Relaxed structures: BeO

A uniaxial stress strained BeO along [11-20]. Positive strain is tensile. The atoms and the rest of the lattice relaxed, so that the only stress is the imposed one.

BeO (P63mc), +1% uniaxial strain along [11-20], relaxed in PBEsol (VASP):
{"group": "Cmc2_1", "cell": {"a": 2.723, "b": 4.657, "c": 4.371}, "sites": [["Be", "4a", 0, 0.3332, 0.0004], ["O", "4a", 0, 0.3323, 0.6221]]}

BeO (P63mc), +2% uniaxial strain along [11-20], relaxed in PBEsol (VASP):
{"group": "Cmc2_1", "cell": {"a": 2.75, "b": 4.645, "c": 4.365}, "sites": [["Be", "4a", 0, 0.3331, 0.0007], ["O", "4a", 0, 0.3312, 0.6218]]}

BeO (P63mc), +3% uniaxial strain along [11-20], relaxed in PBEsol (VASP):
{"group": "Cmc2_1", "cell": {"a": 2.777, "b": 4.632, "c": 4.359}, "sites": [["Be", "4a", 0, 0.333, 0.0009], ["O", "4a", 0, 0.3302, 0.6216]]}

BeO (P63mc), +3% uniaxial strain along [11-20], other dimensions held, relaxed in PBEsol (VASP):
{"group": "Cmc2_1", "cell": {"a": 2.777, "b": 4.67, "c": 4.378}, "sites": [["Be", "4a", 0, 0.3331, 0.0009], ["O", "4a", 0, 0.3309, 0.6216]]}
